Computed properties of Ti3IrO (Cmcm)

The starting structure is a calculated one from the Open Quantum Materials Database.

Method
Our DFT code relaxed the cell in r2SCAN, with our DFT code's soft PAW datasets, plane waves to 500 eV, Gaussian smearing of 0.1 eV. That geometry also served for the hybrid HSE06 (our DFT code). A copy was also relaxed with PBEsol (our DFT code) and the machine-learned potential SevenNet-0.

Computing times, on virtual CPUs of a shared AMD EPYC server
Method | k-points | One run
r2SCAN (our DFT code) | 10×10×4 | 76 s on 1 CPU
r2SCAN (VASP) | 10×10×4 | not given
PBEsol (our DFT code) | 10×10×4 | 57 s on 1 CPU
r2SCAN+rVV10 (our DFT code) | 10×10×4 | 59 s on 1 CPU
HSE06 (our DFT code) | 10×10×4 | 75 s on 8 CPUs
HSE12s (our DFT code) | 10×10×4 | 90 s on 8 CPUs
SevenNet-0 | n/a | under 1 s on 1 CPU
PBEsol+DMFT (w2dynamics) | 12×12×4 | not given
One run is the wall time to compute the 10-atom cell from scratch, at fixed geometry with those k-points, plus any analysis of its bands, orbitals and charges, which differs between methods. DMFT's k-points and times are for primitive cells, which can have fewer atoms, and one run covers its bands and all the iterations of its loop.

HSE06 tends to make a metal's bands too wide and its moments too large, so a GGA is often nearer to measurement. The density of states is a broadened average over interpolated bands, and can be 20% or more from the value at the Fermi level itself.

Properties
Property | Method and value
Formation energy (eV/atom) | r2SCAN gives −1.609, PBEsol gives −1.535, SevenNet-0 gives −1.331
Volume per atom (Å³) | r2SCAN gives 13.43, PBEsol gives 13.13, SevenNet-0 gives 13.70
Bulk modulus (GPa) | PBEsol gives 211, SevenNet-0 gives 187
Density of states within 0.4 eV of E_F (states/eV per atom) | r2SCAN gives 0.63, HSE06 gives 0.46, PBEsol gives 0.67
Shear modulus (GPa) | PBEsol gives 97, SevenNet-0 gives 73
Debye temperature from elasticity (K) | PBEsol gives 465, SevenNet-0 gives 408

It has no band gap in r2SCAN, and the states at the Fermi level are mainly Ti d. It has none in HSE06 or HSE12s either. Dynamical mean-field theory (PBEsol+DMFT in w2dynamics; U = 4.6 eV and J = 0.57 eV on Ti d; a static U of 8 eV on O p) describes the paramagnet at 600 K. Such results depend on U and J, and some true Mott insulators stay metals. The paramagnet is a Fermi liquid. It has a mass enhancement of 1.2 and no large unscreened d moment.

Stability
At 0 K, PBEsol finds no imaginary vibration at the zone centre.

Structure
The crystal is orthorhombic (Cmcm). Its primitive cell in fractional coordinates:
a, b, c = 5.626, 5.626, 8.277 Å; α, β, γ = 90°, 90°, 149.17°
O 0 0 0
O 0 0 0.5
Ti 0.9564 0.0436 0.25
Ti 0.0436 0.9564 0.75
Ti 0.6312 0.3688 0.0516
Ti 0.3688 0.6312 0.9484
Ti 0.3688 0.6312 0.5516
Ti 0.6312 0.3688 0.4484
Ir 0.2544 0.7456 0.25
Ir 0.7456 0.2544 0.75